Crystal record: Pt2Ni2Ru3Rh (I4mm)

Pt2Ni2Ru3Rh was modelled from PtNiCu2 (P4mm) by replacing 75% of the Cu by Ru in an ordered pattern, then replacing Cu by Rh.

We optimised the atoms and lattice with plane-wave r2SCAN in our DFT code, keeping the symmetry. For comparison we relaxed it with the hybrid HSE06 (our DFT code) and the machine-learned potential SevenNet-0.

Computing times, on virtual CPUs of a shared AMD EPYC server
Method | k-points | One run
r2SCAN (our DFT code) | 9×9×9 | 2 min on 1 CPU
r2SCAN (VASP) | 9×9×9 | not given
MS0 (VASP) | 9×9×9 | not given
r2SCAN (our DFT code, second run) | 9×9×9 | 88 s on 1 CPU
HSE06 (our DFT code) | 7×7×7 | 87 s on 6 CPUs
HISS (our DFT code) | 7×7×7 | 1.8 min on 6 CPUs
SevenNet-0 | n/a | under 1 s on 1 CPU
One run is the wall time to compute the 8-atom cell from scratch, at fixed geometry with those k-points, plus any analysis of its bands, orbitals and charges, which differs between methods.

The properties listed below are for a state with no moment on Ni. HSE06 tends to make a metal's bands too wide and its moments too large, so a GGA is often nearer to measurement. The density of states is a broadened average over interpolated bands, and can be 20% or more from the value at the Fermi level itself.

The crystal is tetragonal (I4mm). Its primitive cell in JSON:
{"lattice_angstrom": [[-2.6848, 2.6848, 0.0], [-2.6848, -2.6848, 0.0], [2.6848, 0.0, 7.363]], "species": ["Ni", "Ni", "Ru", "Ru", "Ru", "Rh", "Pt", "Pt"], "fractional": [[0.0038, 0.0038, 0.0076], [0.5038, 0.5038, 0.0076], [0.2627, 0.2627, 0.5254], [0.7627, 0.7627, 0.5254], [0.8829, 0.3829, 0.7659], [0.3854, 0.8854, 0.7708], [0.1289, 0.6289, 0.2578], [0.6263, 0.1263, 0.2526]]}

Property | r2SCAN | HSE06 | SevenNet-0
Formation energy (eV/atom) | 0.021 | 0.068 | 0.093
Volume per atom (Å³) | 13.27 | 13.10 | 13.76
Density of states at E_F (states/eV per atom) | 1.19 | 0.76 | n/a

It has no band gap in r2SCAN, and the states at the Fermi level are mainly Ru d and Ni d. It has none in HSE06 or HISS either.

At 0 K, SevenNet-0 finds it unstable, with imaginary vibration at the zone centre (down to 89i cm⁻¹). In r2SCAN it is unstable against its elements.